Computed properties of Zn2Cd6S3Se5 (Cm)

This crystal was built from Mg2Cd6S3Se5 (Cm; itself made from CdSe by substitution) by replacing Mg by Zn.

Structure relaxed by PBE in the program VASP. Also run on that structure: the hybrid HSE06 (VASP). Relaxed separately: the machine-learned potential PET-OMat-S.

Computing times, on virtual CPUs of a shared server
Method | k-points | One run
PBE (VASP) | 6×3×6 | 93 s on 16 CPUs
r2SCAN (VASP) | 6×3×6 | 14 min on 16 CPUs
HSE06 (VASP) | 3×2×3 | 4.5 min on 16 CPUs
PET-OMat-S | n/a | under 1 s on 1 CPU
One run is the wall time to compute the 16-atom cell from scratch, at fixed geometry with those k-points, plus any analysis of its bands, orbitals and charges, which differs between methods.

The formation energy's elemental references include the S8 molecule.

The crystal is monoclinic, Cm (No. 8), with a = 28.696 Å, b = 4.227 Å, c = 7.320 Å, β = 104.8°. Its sites are Zn 2a (0.3707, 0, 0.706), 2a (0.8704, 0, 0.202); S 2a (0.2859, 0, 0.622), 2a (0.7852, 0, 0.116), 2a (0.1608, 0, 0.829); Se 2a (0.8972, 0, 0.564), 2a (0.3984, 0, 0.066), 2a (0.5315, 0, 0.863), 2a (0.0311, 0, 0.366), 2a (0.6613, 0, 0.327); Cd 2a (0.7575, 0, 0.424), 2a (0.2538, 0, 0.921), 2a (0.6281, 0, 0.953), 2a (0.9936, 0, 0.661), 2a (0.1274, 0, 0.469), 2a (0.4952, 0, 0.161).

Property | Method and value
Band gap (eV) | PBE gives 0.71, HSE06 gives 1.71
Formation energy (eV/atom) | PBE gives −0.637, PET-OMat-S gives −0.645
Volume per atom (Å³) | PBE gives 26.83, PET-OMat-S gives 26.89
Bulk modulus (GPa) | PET-OMat-S gives 50

In PBE the gap is direct; the valence edge is mainly Se p; the conduction edge is mainly Cd s and Se s. Local-orbital LDA in the program SIESTA disagrees on the volume per atom, giving 24.33 Å³.

At 0 K, PET-OMat-S finds no imaginary vibration in a supercell of 32 atoms.